Relaxed structures: Cs2TaBr6

One point defect at a time was put into Cs2TaBr6: Cs vacancy; Ta vacancy; O interstitial. The perfect cell has 36 atoms. Its lattice was held, and the atoms relaxed.

A neutral O interstitial in Cs2TaBr6 (Fm-3m), 36-atom cell, relaxed in r2SCAN (VASP):
{"group": "Amm2", "cell": {"a": 10.855, "b": 15.352, "c": 15.352}, "sites": [["Br", "4c", 0.2635, 0, 0.9989], ["Br", "4c", 0.267, 0, 0.516], ["Br", "4d", 0, 0.1296, 0.1237], ["Br", "4d", 0, 0.1309, 0.3593], ["Br", "4d", 0, 0.1322, 0.8578], ["Br", "4d", 0, 0.1332, 0.6231], ["Br", "4e", 0.5, 0.1126, 0.3812], ["Br", "4e", 0.5, 0.1141, 0.1186], ["Br", "4e", 0.5, 0.1182, 0.8829], ["Br", "4e", 0.5, 0.1685, 0.59], ["Br", "8f", 0.2346, 0.2486, 0.2404], ["Cs", "4c", 0.2585, 0, 0.751], ["Cs", "4c", 0.2643, 0, 0.2589], ["Cs", "8f", 0.2463, 0.2498, 0.4844], ["O", "2b", 0.5, 0, 0.6557], ["Ta", "2b", 0.5, 0, 0.0013], ["Ta", "2b", 0.5, 0, 0.5419], ["Ta", "4d", 0, 0.2485, 0.2392]]}

A neutral O interstitial in Cs2TaBr6 (Fm-3m), 36-atom cell, relaxed in PBEsol (VASP):
{"group": "Amm2", "cell": {"a": 10.65, "b": 15.061, "c": 15.061}, "sites": [["Br", "4c", 0.2605, 0, 0.9998], ["Br", "4c", 0.2629, 0, 0.5142], ["Br", "4d", 0, 0.1282, 0.1222], ["Br", "4d", 0, 0.1296, 0.3608], ["Br", "4d", 0, 0.1303, 0.859], ["Br", "4d", 0, 0.1314, 0.6214], ["Br", "4e", 0.5, 0.1123, 0.381], ["Br", "4e", 0.5, 0.1156, 0.1221], ["Br", "4e", 0.5, 0.1202, 0.8834], ["Br", "4e", 0.5, 0.1704, 0.5894], ["Br", "8f", 0.238, 0.2486, 0.2406], ["Cs", "4c", 0.2603, 0, 0.7504], ["Cs", "4c", 0.2627, 0, 0.2585], ["Cs", "8f", 0.2447, 0.2498, 0.4844], ["O", "2b", 0.5, 0, 0.6557], ["Ta", "2b", 0.5, 0, 0.0029], ["Ta", "2b", 0.5, 0, 0.5386], ["Ta", "4d", 0, 0.2488, 0.2391]]}
